Crystal record: Au2AgCu2In (P-6m2)

Au2AgCu2In was built from Ni2AgCu2In (P-6m2; itself made from Ni2In by substitution) by replacing Ni by Au.

Structure relaxed by r2SCAN in the program VASP. Also run on that structure: r2SCAN-L (VASP). Relaxed separately: PBEsol (GPAW) and the machine-learned potential SevenNet-l3i5.

Computing times, on virtual CPUs of a shared AMD EPYC server
Method | k-points | One run
r2SCAN (VASP) | 9×9×7 | not given
PBEsol (GPAW) | 9×9×7 | 3.1 min on 2 CPUs
MS2 (GPAW) | 9×9×7 | 4.1 min on 4 CPUs
r2SCAN-L (VASP) | 9×9×7 | not given
SevenNet-l3i5 | n/a | under 1 s on 1 CPU
One run is the wall time to compute the 6-atom cell from scratch, at fixed geometry with those k-points, plus any analysis of its bands, orbitals and charges, which differs between methods.

A machine-learned potential finds that this structure, once disturbed, distorts and gains at least 44 meV per atom. Optical values are for the mean permittivity over polarisations, from direct transitions, broadened by 0.1 eV or more, and lack excitons, local fields and phonons. They have a k-mesh of their own (14×14×12), which can leave them a few per cent off. Free electrons have Gaussian fillings of 0.2 eV here, and an assumed damping of 0.1 eV. In tests on known metals, the reflectance of orange or red light was typically 5 points off, but up to 30 in coloured ones such as copper and gold. In tests on known crystals, the index and extinction at 193 nm were typically 0.1 off, and at times 0.6. r2SCAN-L is an orbital-free form of r2SCAN, which takes the density's Laplacian in place of the kinetic energy density. The density of states is a broadened average over interpolated bands, and can be 20% or more from the value at the Fermi level itself.

Property | r2SCAN | PBEsol | SevenNet-l3i5 | r2SCAN-L
Formation energy (eV/atom) | −0.006 | −0.023 | −0.014 | n/a
Volume per atom (Å³) | 16.15 | 15.81 | 16.55 | n/a
Reflectance at 589 nm (%) | 49.3 | 49.1 | n/a | 46.3
Refractive index at 589 nm | 1.62 | 1.75 | n/a | 1.95
Extinction coefficient at 193 nm | 1.54 | 1.63 | n/a | 1.53
Density of states at E_F (states/eV per atom) | 0.28 | 0.30 | n/a | 0.29

It has no band gap in r2SCAN.

At 0 K, SevenNet-l3i5 finds it unstable, with imaginary vibration at the zone centre (down to 40i cm⁻¹).

data_Au2AgCu2In
_symmetry_space_group_name_H-M 'P-6m2'
_symmetry_Int_Tables_number 187
_cell_length_a 4.493
_cell_length_b 4.493
_cell_length_c 5.544
_cell_angle_alpha 90
_cell_angle_beta 90
_cell_angle_gamma 120
loop_
_atom_site_label
_atom_site_fract_x
_atom_site_fract_y
_atom_site_fract_z
Au1 0 0 0.2479
Cu1 0.6667 0.3333 0.5
Cu2 0.3333 0.6667 0
Ag1 0.6667 0.3333 0
In1 0.3333 0.6667 0.5